Relaxed structures: CaCuSn

In CaCuSn, one Cu atom in 8 was replaced by Mn, Co or Ni. All runs used one cell of 24 atoms, in which the atoms and the lattice relaxed.

CaCuSn (P4/nmm), relaxed in r2SCAN:
{"group": "P4/nmm", "origin": 2, "cell": {"a": 4.485, "c": 6.923}, "sites": [["Ca", "2c", 0.25, 0.25, 0.3098], ["Cu", "2a", 0.25, 0.75, 0], ["Sn", "2c", 0.25, 0.25, 0.7924]]}

CaCuSn (P4/nmm), relaxed in PBEsol:
{"group": "P4/nmm", "origin": 2, "cell": {"a": 4.438, "c": 6.873}, "sites": [["Ca", "2c", 0.25, 0.25, 0.3108], ["Cu", "2a", 0.25, 0.75, 0], ["Sn", "2c", 0.25, 0.25, 0.7911]]}

CaCuSn (P4/nmm), relaxed in r2SCAN+rVV10:
{"group": "P4/nmm", "origin": 2, "cell": {"a": 4.463, "c": 6.891}, "sites": [["Ca", "2c", 0.25, 0.25, 0.3106], ["Cu", "2a", 0.25, 0.75, 0], ["Sn", "2c", 0.25, 0.25, 0.7918]]}

CaCuSn (P4/nmm), relaxed in HSE06:
{"group": "P4/nmm", "origin": 2, "cell": {"a": 4.514, "c": 6.963}, "sites": [["Ca", "2c", 0.25, 0.25, 0.3123], ["Cu", "2a", 0.25, 0.75, 0], ["Sn", "2c", 0.25, 0.25, 0.7927]]}

CaCuSn (P4/nmm), relaxed in HISS:
{"group": "P4/nmm", "origin": 2, "cell": {"a": 4.513, "c": 6.959}, "sites": [["Ca", "2c", 0.25, 0.25, 0.3116], ["Cu", "2a", 0.25, 0.75, 0], ["Sn", "2c", 0.25, 0.25, 0.7938]]}

Mn substituting for Cu in CaCuSn (P4/nmm), 1 in 8, spin-polarized, relaxed in r2SCAN:
{"group": "I-4m2", "cell": {"a": 8.981, "c": 13.974}, "sites": [["Ca", "8i", 0, 0.2494, 0.3469], ["Ca", "8i", 0, 0.2547, 0.8422], ["Cu", "2b", 0, 0, 0.5], ["Cu", "4f", 0, 0.5, 0.0007], ["Cu", "8g", 0.2434, 0.2434, 0], ["Mn", "2a", 0, 0, 0], ["Sn", "8i", 0, 0.2502, 0.6008], ["Sn", "8i", 0, 0.2528, 0.1095]]}

Mn substituting for Cu in CaCuSn (P4/nmm), 1 in 8, spin-polarized, relaxed in PBEsol:
{"group": "I-4m2", "cell": {"a": 8.885, "c": 13.801}, "sites": [["Ca", "8i", 0, 0.2506, 0.3458], ["Ca", "8i", 0, 0.254, 0.8425], ["Cu", "2b", 0, 0, 0.5], ["Cu", "4f", 0, 0.5, 0.0006], ["Cu", "8g", 0.2451, 0.2451, 0], ["Mn", "2a", 0, 0, 0], ["Sn", "8i", 0, 0.2497, 0.1076], ["Sn", "8i", 0, 0.2498, 0.6022]]}

Mn substituting for Cu in CaCuSn (P4/nmm), 1 in 8, spin-polarized, relaxed in r2SCAN+rVV10:
{"group": "I-4m2", "cell": {"a": 8.935, "c": 13.907}, "sites": [["Ca", "8i", 0, 0.2492, 0.3465], ["Ca", "8i", 0, 0.2545, 0.8417], ["Cu", "2b", 0, 0, 0.5], ["Cu", "4f", 0, 0.5, 0.0007], ["Cu", "8g", 0.2434, 0.2434, 0], ["Mn", "2a", 0, 0, 0], ["Sn", "8i", 0, 0.2503, 0.6011], ["Sn", "8i", 0, 0.2529, 0.1098]]}

Co substituting for Cu in CaCuSn (P4/nmm), 1 in 8, spin-polarized, relaxed in r2SCAN:
{"group": "I-4m2", "cell": {"a": 8.974, "c": 13.825}, "sites": [["Ca", "8i", 0, 0.2502, 0.3456], ["Ca", "8i", 0, 0.2526, 0.8446], ["Co", "2a", 0, 0, 0], ["Cu", "2b", 0, 0, 0.5], ["Cu", "4f", 0, 0.5, 0], ["Cu", "8g", 0.2482, 0.2482, 0], ["Sn", "8i", 0, 0.2474, 0.1038], ["Sn", "8i", 0, 0.2498, 0.6034]]}

Co substituting for Cu in CaCuSn (P4/nmm), 1 in 8, spin-polarized, relaxed in PBEsol:
{"group": "I-4m2", "cell": {"a": 8.869, "c": 13.703}, "sites": [["Ca", "8i", 0, 0.2512, 0.3449], ["Ca", "8i", 0, 0.2515, 0.8442], ["Co", "2a", 0, 0, 0], ["Cu", "2b", 0, 0, 0.5], ["Cu", "4f", 0, 0.5, 0], ["Cu", "8g", 0.2495, 0.2495, 0], ["Sn", "8i", 0, 0.2443, 0.1023], ["Sn", "8i", 0, 0.2498, 0.6049]]}

Co substituting for Cu in CaCuSn (P4/nmm), 1 in 8, spin-polarized, relaxed in r2SCAN+rVV10:
{"group": "I-4m2", "cell": {"a": 8.93, "c": 13.76}, "sites": [["Ca", "8i", 0, 0.2502, 0.3451], ["Ca", "8i", 0, 0.2526, 0.8442], ["Co", "2a", 0, 0, 0], ["Cu", "2b", 0, 0, 0.5], ["Cu", "4f", 0, 0.5, 0.0001], ["Cu", "8g", 0.2483, 0.2483, 0], ["Sn", "8i", 0, 0.2474, 0.1041], ["Sn", "8i", 0, 0.2497, 0.6037]]}

Ni substituting for Cu in CaCuSn (P4/nmm), 1 in 8, relaxed in r2SCAN:
{"group": "I-4m2", "cell": {"a": 8.973, "c": 13.78}, "sites": [["Ca", "8i", 0, 0.2504, 0.845], ["Ca", "8i", 0, 0.2506, 0.345], ["Cu", "2b", 0, 0, 0.5], ["Cu", "4f", 0, 0.5, 0.0003], ["Cu", "8g", 0.2488, 0.2488, 0.5], ["Ni", "2a", 0, 0, 0], ["Sn", "8i", 0, 0.2452, 0.1007], ["Sn", "8i", 0, 0.2499, 0.6043]]}

Ni substituting for Cu in CaCuSn (P4/nmm), 1 in 8, relaxed in PBEsol:
{"group": "I-4m2", "cell": {"a": 8.88, "c": 13.677}, "sites": [["Ca", "8i", 0, 0.25, 0.8446], ["Ca", "8i", 0, 0.2509, 0.3442], ["Cu", "2b", 0, 0, 0.5], ["Cu", "4f", 0, 0.5, 0.0003], ["Cu", "8g", 0.2489, 0.2489, 0.5], ["Ni", "2a", 0, 0, 0], ["Sn", "8i", 0, 0.2456, 0.1015], ["Sn", "8i", 0, 0.25, 0.605]]}

Ni substituting for Cu in CaCuSn (P4/nmm), 1 in 8, relaxed in r2SCAN+rVV10:
{"group": "I-4m2", "cell": {"a": 8.927, "c": 13.717}, "sites": [["Ca", "8i", 0, 0.2503, 0.8446], ["Ca", "8i", 0, 0.2507, 0.3444], ["Cu", "2b", 0, 0, 0.5], ["Cu", "4f", 0, 0.5, 0.0003], ["Cu", "8g", 0.2489, 0.2489, 0.5], ["Ni", "2a", 0, 0, 0], ["Sn", "8i", 0, 0.2454, 0.1011], ["Sn", "8i", 0, 0.2499, 0.6046]]}

Ni substituting for Cu in CaCuSn (P4/nmm), 1 in 8, relaxed in HSE06:
{"group": "I-4m2", "cell": {"a": 9.038, "c": 13.824}, "sites": [["Ca", "8i", 0, 0.2508, 0.3434], ["Ca", "8i", 0, 0.2509, 0.8438], ["Cu", "2b", 0, 0, 0.5], ["Cu", "4f", 0, 0.5, 0.0004], ["Cu", "8g", 0.2476, 0.2476, 0.5], ["Ni", "2a", 0, 0, 0], ["Sn", "8i", 0, 0.2433, 0.0989], ["Sn", "8i", 0, 0.2497, 0.6046]]}

Ni substituting for Cu in CaCuSn (P4/nmm), 1 in 8, relaxed in HISS:
{"group": "I-4m2", "cell": {"a": 9.034, "c": 13.816}, "sites": [["Ca", "8i", 0, 0.2506, 0.3437], ["Ca", "8i", 0, 0.251, 0.844], ["Cu", "2b", 0, 0, 0.5], ["Cu", "4f", 0, 0.5, 0.0004], ["Cu", "8g", 0.2474, 0.2474, 0.5], ["Ni", "2a", 0, 0, 0], ["Sn", "8i", 0, 0.2429, 0.098], ["Sn", "8i", 0, 0.2498, 0.6041]]}
